Relaxed structures: TaS2

Hydrostatic pressure was applied to TaS2. The atoms and the lattice relaxed at each pressure.

TaS2 (R-3m), at 0.5 GPa, relaxed in r2SCAN+D3(BJ) (VASP):
{"group": "R-3m", "cell": {"a": 3.357, "c": 35.585}, "sites": [["S", "6c", 0, 0, 0.2082], ["S", "6c", 0, 0, 0.373], ["Ta", "6c", 0, 0, 0.0824]]}

TaS2 (R-3m), at 0.5 GPa, relaxed in rev-vdW-DF2 (VASP):
{"group": "R-3m", "cell": {"a": 3.343, "c": 35.541}, "sites": [["S", "6c", 0, 0, 0.2077], ["S", "6c", 0, 0, 0.372], ["Ta", "6c", 0, 0, 0.0821]]}

TaS2 (R-3m), at 1 GPa, relaxed in r2SCAN+D3(BJ) (VASP):
{"group": "R-3m", "cell": {"a": 3.351, "c": 35.34}, "sites": [["S", "6c", 0, 0, 0.2079], ["S", "6c", 0, 0, 0.3727], ["Ta", "6c", 0, 0, 0.0824]]}

TaS2 (R-3m), at 1 GPa, relaxed in rev-vdW-DF2 (VASP):
{"group": "R-3m", "cell": {"a": 3.337, "c": 35.308}, "sites": [["S", "6c", 0, 0, 0.2074], ["S", "6c", 0, 0, 0.3716], ["Ta", "6c", 0, 0, 0.0821]]}

TaS2 (R-3m), at 1.5 GPa, relaxed in r2SCAN+D3(BJ) (VASP):
{"group": "R-3m", "cell": {"a": 3.346, "c": 35.125}, "sites": [["S", "6c", 0, 0, 0.2076], ["S", "6c", 0, 0, 0.3724], ["Ta", "6c", 0, 0, 0.0824]]}

TaS2 (R-3m), at 1.5 GPa, relaxed in rev-vdW-DF2 (VASP):
{"group": "R-3m", "cell": {"a": 3.331, "c": 35.103}, "sites": [["S", "6c", 0, 0, 0.2071], ["S", "6c", 0, 0, 0.3713], ["Ta", "6c", 0, 0, 0.0821]]}
